Computed properties of Sr5CaSnGeO2 (Amm2)

Sr5CaSnGeO2 was modelled from Sr3SnO (Pm-3m) by making a 1 + 1 superlattice of Sn and Ge (110) planes, then replacing 16.7% of the Sr by Ca in an ordered pattern.

The geometry is from PBEsol (our DFT code, 420 eV cutoff) under symmetry constraints. Values from the machine-learned potential SevenNet-0 follow a separate relaxation.

Computing times, on virtual CPUs of a shared Intel Xeon (Granite Rapids) server
Method | k-points | One run
PBEsol (our DFT code) | 5×4×4 | 30 s on 1 CPU
r2SCAN (VASP) | 5×4×4 | not given
HSEsol (VASP) | 3×2×2 | not given
SevenNet-0 | n/a | under 1 s on 1 CPU
One run is the wall time to compute the 10-atom cell from scratch, at fixed geometry with those k-points, plus any analysis of its bands, orbitals and charges, which differs between methods.

The crystal is orthorhombic (Amm2). Its primitive cell in fractional coordinates:
a, b, c = 5.041, 7.036, 7.036 Å; α, β, γ = 91.49°, 90°, 90°
O 0.5 0.9898 0.4906
O 0.5 0.5094 0.0102
Ca 0.5 0.7303 0.2697
Sr 0.5 0.2645 0.7355
Sr 0.5 0.7715 0.7724
Sr 0.5 0.2276 0.2285
Sr 0 0.9926 0.4901
Sr 0 0.5099 0.0074
Ge 0 0.0034 0.9966
Sn 0 0.501 0.499

Method | Formation energy (eV/atom) | Volume per atom (Å³) | Bulk modulus (GPa)
PBEsol | −1.541 | 24.95 | 51
SevenNet-0 | −1.514 | 26.27 | 44

It has no band gap in PBEsol.

At 0 K, PBEsol finds no imaginary vibration at the zone centre, though SevenNet-0 finds a vibration that is very soft or unstable. Its PBEsol energy of mixing from Sr6SnGeO2 and Ca6SnGeO2 in the P4/mmm structure is +7 meV/atom.